Relaxed structures: Y2Se2HI

Biaxial strain was applied to Y2Se2HI in the (010) plane. Positive strain is tensile. Indices refer to the conventional cell of the ordered crystal (Pmm2). The atoms and the rest of the lattice relaxed, so that the only stress is the imposed one.

Y2Se2HI (Pmm2), -3% biaxial strain in the (010) plane, relaxed in PBEsol (Quantum ESPRESSO):
{"group": "Pmm2", "cell": {"a": 3.65, "b": 3.91, "c": 9.288}, "sites": [["H", "1a", 0, 0, 0.6746], ["I", "1c", 0.5, 0, 0.151], ["Se", "1b", 0, 0.5, 0.4363], ["Se", "1d", 0.5, 0.5, 0.7928], ["Y", "1a", 0, 0, 0.9019], ["Y", "1c", 0.5, 0, 0.5434]]}

Y2Se2HI (Pmm2), -1.5% biaxial strain in the (010) plane, relaxed in PBEsol (Quantum ESPRESSO):
{"group": "Pmm2", "cell": {"a": 3.706, "b": 3.889, "c": 9.431}, "sites": [["H", "1a", 0, 0, 0.6757], ["I", "1c", 0.5, 0, 0.1453], ["Se", "1b", 0, 0.5, 0.4396], ["Se", "1d", 0.5, 0.5, 0.7926], ["Y", "1a", 0, 0, 0.9003], ["Y", "1c", 0.5, 0, 0.5465]]}

Y2Se2HI (Pmm2), +1.5% biaxial strain in the (010) plane, relaxed in PBEsol (Quantum ESPRESSO):
{"group": "Pmm2", "cell": {"a": 3.819, "b": 3.858, "c": 9.719}, "sites": [["H", "1a", 0, 0, 0.678], ["I", "1c", 0.5, 0, 0.1327], ["Se", "1b", 0, 0.5, 0.4482], ["Se", "1d", 0.5, 0.5, 0.7919], ["Y", "1a", 0, 0, 0.8963], ["Y", "1c", 0.5, 0, 0.5529]]}

Y2Se2HI (Pmm2), +3% biaxial strain in the (010) plane, relaxed in PBEsol (Quantum ESPRESSO):
{"group": "Pmm2", "cell": {"a": 3.847, "b": 3.875, "c": 9.862}, "sites": [["H", "1a", 0, 0, 0.3208], ["I", "1b", 0, 0.5, 0.8741], ["Se", "1c", 0.5, 0, 0.5467], ["Se", "1d", 0.5, 0.5, 0.2085], ["Y", "1a", 0, 0, 0.1061], ["Y", "1b", 0, 0.5, 0.4438]]}

Y2Se2HI (Pmm2), +3% biaxial strain in the (010) plane, other dimensions held, relaxed in PBEsol (Quantum ESPRESSO):
{"group": "Pmm2", "cell": {"a": 3.872, "b": 3.875, "c": 9.862}, "sites": [["H", "1a", 0, 0, 0.3211], ["I", "1b", 0, 0.5, 0.8744], ["Se", "1c", 0.5, 0, 0.546], ["Se", "1d", 0.5, 0.5, 0.2083], ["Y", "1a", 0, 0, 0.1064], ["Y", "1b", 0, 0.5, 0.4438]]}
